Relaxed structures: Sr2MgB2S6

Films of Sr2MgB2S6 with (100) faces were cut to different thicknesses. Each has the bulk's composition, and bare surfaces. The in-plane lattice was held at the bulk's, and all atoms relaxed.

The (100) surface of Sr2MgB2S6 (C2/m), 4.8 Å film, relaxed in PBEsol:
11
Lattice="7.375 0 0 0 6.3098 0 0 0 17.417" pbc="T T F"
S 3.634 3.155 6.408
Sr 2.951 0 6.975
B 4.172 3.155 8.099
S 0.769 1.558 8.399
S 0.769 4.752 8.399
Mg 6.262 0 8.709
S 4.38 1.558 9.018
S 4.38 4.752 9.018
B 0.977 3.155 9.318
Sr 2.199 0 10.442
S 1.515 3.155 11.009

The (100) surface of Sr2MgB2S6 (C2/m), 9.7 Å film, relaxed in PBEsol:
22
Lattice="7.375 0 0 0 6.3098 0 0 0 22.2598" pbc="T T F"
S 3.745 3.155 6.446
Sr 3.042 0 7.053
B 4.195 3.155 8.15
S 0.748 1.552 8.153
S 0.748 4.758 8.153
Mg 6.36 0 8.988
B 0.855 3.155 8.994
S 4.39 1.603 9.149
S 4.39 4.707 9.149
Sr 2.118 0 10.703
S 1.171 3.155 10.787
S 6.553 0 11.473
Sr 5.606 3.155 11.557
S 3.334 1.552 13.111
S 3.334 4.758 13.111
B 6.869 0 13.266
Mg 1.364 3.155 13.272
B 3.529 0 14.11
S 6.976 1.603 14.107
S 6.976 4.706 14.107
Sr 4.682 3.155 15.207
S 3.979 0 15.814

The (100) surface of Sr2MgB2S6 (C2/m), 14.5 Å film, relaxed in PBEsol:
33
Lattice="7.375 0 0 0 6.3098 0 0 0 27.1026" pbc="T T F"
S 3.719 3.155 6.406
Sr 3.021 0 7.034
B 4.189 3.155 8.105
S 0.766 1.559 8.205
S 0.766 4.751 8.205
Mg 6.347 0 8.934
S 4.39 1.607 9.107
B 0.857 3.155 9.077
S 4.39 4.703 9.107
Sr 2.078 0 10.664
S 1.117 3.155 10.876
S 6.49 0 11.429
Sr 5.584 3.155 11.538
S 3.354 1.562 12.995
S 3.354 4.748 12.995
B 6.819 0 13.195
Mg 1.462 3.155 13.551
B 3.479 0 13.908
S 6.945 1.562 14.108
S 6.945 4.748 14.108
Sr 4.715 3.155 15.564
S 3.808 0 15.674
S 1.806 3.155 16.227
Sr 0.846 0 16.438
S 5.908 1.607 17.996
B 2.067 3.155 18.025
S 5.908 4.703 17.996
Mg 3.951 0 18.168
S 2.157 1.559 18.897
S 2.157 4.751 18.897
B 6.109 3.155 18.998
Sr 7.278 0 20.068
S 6.579 3.155 20.696
